Magnetic moments of Ho2Co5B4 (C2/m)

The starting structure is that of Ce2Ni5B4 (C2/m), with Ce replaced by Ho, and Ni replaced by Co.

Method
VASP relaxed the atoms and the lattice in PBE, with PBE PAW potentials (B, Co, Ho_3), a 520 eV cutoff, Gaussian smearing of 0.1 eV and 6×6×5 k-points along the computed cell's own vectors. The spins are collinear and spin–orbit coupling is left out, so no moment has an orbital part. An atom's moment is the part within a sphere round it, so the atoms' moments needn't add up to the cell's. In a test, such moments on V to Ni lay typically 0.2 to 0.4 μB from measured ordered moments. In a test, a search of spin orders like the one below ended with antiparallel spins for three in four known antiferromagnets, and with parallel ones for seven in eight ferromagnets.

Computing times, on virtual CPUs of a shared Intel Xeon server
Method | k-points | Work | Runs | Total CPU time
PBE (VASP) | 6×6×5 | 1 cell of 11 atoms, relaxed | 7 | 5.4 h
A total includes any relaxation, mostly from another method's geometry, and further runs for band edges, spin states, other properties or references, whose cells and meshes can differ.

The 4f electrons of Ho are frozen in the core, as in Ho³⁺, so no computed moment includes theirs. By Hund's rules the free ion has 10 μB, from spin and orbit together, and a crystal's field can lower that. The PBE formation energy is against the pure elements, each relaxed by the same method, and has no fitted corrections. In a test on known compounds, such values lay typically 0.05 eV per atom from measured enthalpies, and over 0.18 in one case of ten. It doesn't show whether the crystal is stable against other compounds.

Structure
The crystal is monoclinic (C2/m). Its 11-atom cell in extended XYZ format, in Å:
11
Lattice="4.8655 -2.5038 -0.1796 4.8655 2.5038 -0.1796 -4.0482 0 5.3858" pbc="T T T"
B -1.326 0 4.583
B 7.009 0 0.444
B 5.299 0 0.622
B 0.384 0 4.405
Co 1.967 -1.267 4.501
Co 1.967 1.267 4.501
Co 3.716 1.267 0.526
Co 3.716 -1.267 0.526
Co -2.024 0 2.693
Ho 4.347 0 3.221
Ho 1.335 0 1.805

Spin moments in μB, without the 4f electrons of Ho, in the same order of atoms:
PBE: −0.01 −0.01 0.01 0.01 0.06 0.06 0.06 0.06 0.63 −0.04 −0.04

Results
Net spin moment of the 11-atom cell, without the 4f electrons of Ho: PBE gives 0.76 μB
Formation energy: PBE gives −0.434 eV/atom
Volume: PBE gives 11.60 Å³ per atom

In PBE the state given has parallel spins, and no gap or one of under 0.1 eV. Its spins started with sizes of 2.5 μB on Co. The crystal was first relaxed from a start with parallel spins, and two other patterns of signs were then tried at that geometry. The first state is the one given. The nearest other had antiparallel spins that cancel, and lay within 1 meV per atom of Co of it, above or below. So small a difference leaves the true order open. The relaxation kept the symmetry of the atoms and their starting spins. Any distortions of under 0.02 Å were then averaged out.